Relaxed structures: Hf3Si2

In Hf3Si2, one Hf atom in 18 (6-fold site) was replaced by Cd or Pb. All runs used one cell of 30 atoms, in which the atoms and the lattice relaxed.

Cd substituting for Hf (6-fold site) in Hf3Si2 (P4/mbm), 1 in 18, relaxed in r2SCAN:
{"group": "Amm2", "cell": {"a": 11.106, "b": 9.828, "c": 9.924}, "sites": [["Cd", "2a", 0, 0, 0.6732], ["Hf", "2a", 0, 0, 0.3264], ["Hf", "4c", 0.3347, 0, 0.3267], ["Hf", "4c", 0.3352, 0, 0.6737], ["Hf", "4d", 0, 0.1749, 0.0016], ["Hf", "4e", 0.5, 0.2492, 0.7507], ["Hf", "8f", 0.1675, 0.2496, 0.7499], ["Hf", "8f", 0.3337, 0.1726, 0.001], ["Si", "2b", 0.5, 0, 0.124], ["Si", "2b", 0.5, 0, 0.8762], ["Si", "4c", 0.1677, 0, 0.1254], ["Si", "4c", 0.1704, 0, 0.8798], ["Si", "4e", 0.5, 0.1242, 0.5011], ["Si", "8f", 0.1727, 0.1256, 0.4947]]}

Cd substituting for Hf (6-fold site) in Hf3Si2 (P4/mbm), 1 in 18, relaxed in PBEsol:
{"group": "Amm2", "cell": {"a": 10.964, "b": 9.794, "c": 9.878}, "sites": [["Cd", "2a", 0, 0, 0.6705], ["Hf", "2a", 0, 0, 0.3259], ["Hf", "4c", 0.3346, 0, 0.6744], ["Hf", "4c", 0.335, 0, 0.3264], ["Hf", "4d", 0, 0.1758, 0.0023], ["Hf", "4e", 0.5, 0.2494, 0.7508], ["Hf", "8f", 0.1668, 0.2495, 0.7498], ["Hf", "8f", 0.3338, 0.1728, 0.0009], ["Si", "2b", 0.5, 0, 0.1242], ["Si", "2b", 0.5, 0, 0.8763], ["Si", "4c", 0.1678, 0, 0.1256], ["Si", "4c", 0.1691, 0, 0.8795], ["Si", "4e", 0.5, 0.1243, 0.5017], ["Si", "8f", 0.1731, 0.1257, 0.4947]]}

Cd substituting for Hf (6-fold site) in Hf3Si2 (P4/mbm), 1 in 18, relaxed in HSE06:
{"group": "Amm2", "cell": {"a": 11.15, "b": 9.835, "c": 9.936}, "sites": [["Cd", "2a", 0, 0, 0.6728], ["Hf", "2a", 0, 0, 0.3273], ["Hf", "4c", 0.3344, 0, 0.3271], ["Hf", "4c", 0.3355, 0, 0.6732], ["Hf", "4d", 0, 0.1743, 0.0016], ["Hf", "4e", 0.5, 0.2491, 0.7507], ["Hf", "8f", 0.1679, 0.2498, 0.75], ["Hf", "8f", 0.3336, 0.1722, 0.001], ["Si", "2b", 0.5, 0, 0.1245], ["Si", "2b", 0.5, 0, 0.8755], ["Si", "4c", 0.1676, 0, 0.1259], ["Si", "4c", 0.1707, 0, 0.8794], ["Si", "4e", 0.5, 0.1247, 0.5008], ["Si", "8f", 0.1729, 0.1262, 0.4946]]}

Pb substituting for Hf (6-fold site) in Hf3Si2 (P4/mbm), 1 in 18, relaxed in r2SCAN:
{"group": "Amm2", "cell": {"a": 11.161, "b": 9.784, "c": 10.021}, "sites": [["Hf", "2a", 0, 0, 0.3238], ["Hf", "4c", 0.3352, 0, 0.6729], ["Hf", "4c", 0.3367, 0, 0.3247], ["Hf", "4d", 0, 0.1744, 0.0043], ["Hf", "4e", 0.5, 0.249, 0.7504], ["Hf", "8f", 0.167, 0.2459, 0.7485], ["Hf", "8f", 0.3354, 0.1733, 0.0018], ["Pb", "2a", 0, 0, 0.6851], ["Si", "2b", 0.5, 0, 0.1233], ["Si", "2b", 0.5, 0, 0.8758], ["Si", "4c", 0.1692, 0, 0.1279], ["Si", "4c", 0.1746, 0, 0.8871], ["Si", "4e", 0.5, 0.1241, 0.5003], ["Si", "8f", 0.1745, 0.1253, 0.4889]]}

Pb substituting for Hf (6-fold site) in Hf3Si2 (P4/mbm), 1 in 18, relaxed in PBEsol:
{"group": "Amm2", "cell": {"a": 11.037, "b": 9.749, "c": 9.967}, "sites": [["Hf", "2a", 0, 0, 0.3238], ["Hf", "4c", 0.335, 0, 0.6736], ["Hf", "4c", 0.3371, 0, 0.3245], ["Hf", "4d", 0, 0.1748, 0.0041], ["Hf", "4e", 0.5, 0.2491, 0.7507], ["Hf", "8f", 0.1666, 0.2461, 0.7485], ["Hf", "8f", 0.3354, 0.1733, 0.0021], ["Pb", "2a", 0, 0, 0.6814], ["Si", "2b", 0.5, 0, 0.1237], ["Si", "2b", 0.5, 0, 0.876], ["Si", "4c", 0.1693, 0, 0.128], ["Si", "4c", 0.1739, 0, 0.8865], ["Si", "4e", 0.5, 0.1242, 0.5009], ["Si", "8f", 0.1749, 0.1257, 0.489]]}

Pb substituting for Hf (6-fold site) in Hf3Si2 (P4/mbm), 1 in 18, relaxed in HSE06:
{"group": "Amm2", "cell": {"a": 11.202, "b": 9.788, "c": 10.029}, "sites": [["Hf", "2a", 0, 0, 0.3246], ["Hf", "4c", 0.3349, 0, 0.6727], ["Hf", "4c", 0.3363, 0, 0.3252], ["Hf", "4d", 0, 0.1743, 0.0048], ["Hf", "4e", 0.5, 0.2488, 0.7505], ["Hf", "8f", 0.1672, 0.2459, 0.7485], ["Hf", "8f", 0.3354, 0.1731, 0.0017], ["Pb", "2a", 0, 0, 0.6837], ["Si", "2b", 0.5, 0, 0.1238], ["Si", "2b", 0.5, 0, 0.8749], ["Si", "4c", 0.1692, 0, 0.1282], ["Si", "4c", 0.1743, 0, 0.8865], ["Si", "4e", 0.5, 0.1245, 0.5001], ["Si", "8f", 0.1745, 0.1257, 0.489]]}
